Relaxed structures: NbSnS2Se2

In NbSnS2Se2, one S atom in 8 (next to 3 Nb) was replaced by N, Sb or Bi. All runs used one cell of 24 atoms, in which the atoms and the lattice relaxed.

NbSnS2Se2 (P3m1), relaxed in PBE+D3(BJ) (VASP):
{"group": "P3m1", "cell": {"a": 3.574, "c": 11.77}, "sites": [["Nb", "1a", 0, 0, 0.5057], ["S", "1b", "1/3", "2/3", 0.134], ["S", "1b", "1/3", "2/3", 0.6266], ["Se", "1c", "2/3", "1/3", 0.3668], ["Se", "1c", "2/3", "1/3", 0.8623], ["Sn", "1a", 0, 0, 0.0045]]}

N substituting for S (next to 3 Nb) in NbSnS2Se2 (P3m1), 1 in 8, relaxed in PBE+D3(BJ) (VASP):
{"group": "P3m1", "cell": {"a": 7.144, "c": 11.781}, "sites": [["N", "1a", 0, 0, 0.5726], ["Nb", "1b", "1/3", "2/3", 0.5118], ["Nb", "3d", 0.3075, 0.1537, 0.5137], ["S", "1a", 0, 0, 0.1352], ["S", "3d", 0.0019, 0.5009, 0.1338], ["S", "3d", 0.5037, 0.0074, 0.6279], ["Se", "1c", "2/3", "1/3", 0.3786], ["Se", "1c", "2/3", "1/3", 0.8634], ["Se", "3d", 0.1651, 0.3302, 0.8624], ["Se", "3d", 0.1688, 0.3377, 0.3686], ["Sn", "1b", "1/3", "2/3", 0.0025], ["Sn", "3d", 0.3332, 0.1666, 0.0056]]}

Sb substituting for S (next to 3 Nb) in NbSnS2Se2 (P3m1), 1 in 8, relaxed in PBE+D3(BJ) (VASP):
{"group": "P3m1", "cell": {"a": 7.179, "c": 11.772}, "sites": [["Nb", "1b", "1/3", "2/3", 0.5043], ["Nb", "3d", 0.3433, 0.1717, 0.5029], ["S", "1a", 0, 0, 0.1295], ["S", "3d", 0.0043, 0.5021, 0.6243], ["S", "3d", 0.5038, 0.0076, 0.1336], ["Sb", "1a", 0, 0, 0.6631], ["Se", "1c", "2/3", "1/3", 0.3631], ["Se", "1c", "2/3", "1/3", 0.8592], ["Se", "3d", 0.1655, 0.3309, 0.3666], ["Se", "3d", 0.171, 0.3421, 0.8609], ["Sn", "1b", "1/3", "2/3", 0.0134], ["Sn", "3d", 0.3335, 0.1667, 0.0009]]}

Bi substituting for S (next to 3 Nb) in NbSnS2Se2 (P3m1), 1 in 8, relaxed in PBE+D3(BJ) (VASP):
{"group": "P3m1", "cell": {"a": 7.187, "c": 11.876}, "sites": [["Bi", "1a", 0, 0, 0.6679], ["Nb", "1b", "1/3", "2/3", 0.5016], ["Nb", "3d", 0.351, 0.1755, 0.4983], ["S", "1a", 0, 0, 0.1298], ["S", "3d", 0.0041, 0.5021, 0.6208], ["S", "3d", 0.5045, 0.009, 0.1349], ["Se", "1c", "2/3", "1/3", 0.359], ["Se", "1c", "2/3", "1/3", 0.8618], ["Se", "3d", 0.1654, 0.3307, 0.3658], ["Se", "3d", 0.1726, 0.3451, 0.865], ["Sn", "1b", "1/3", "2/3", 0.0181], ["Sn", "3d", 0.3336, 0.1668, 0.0026]]}
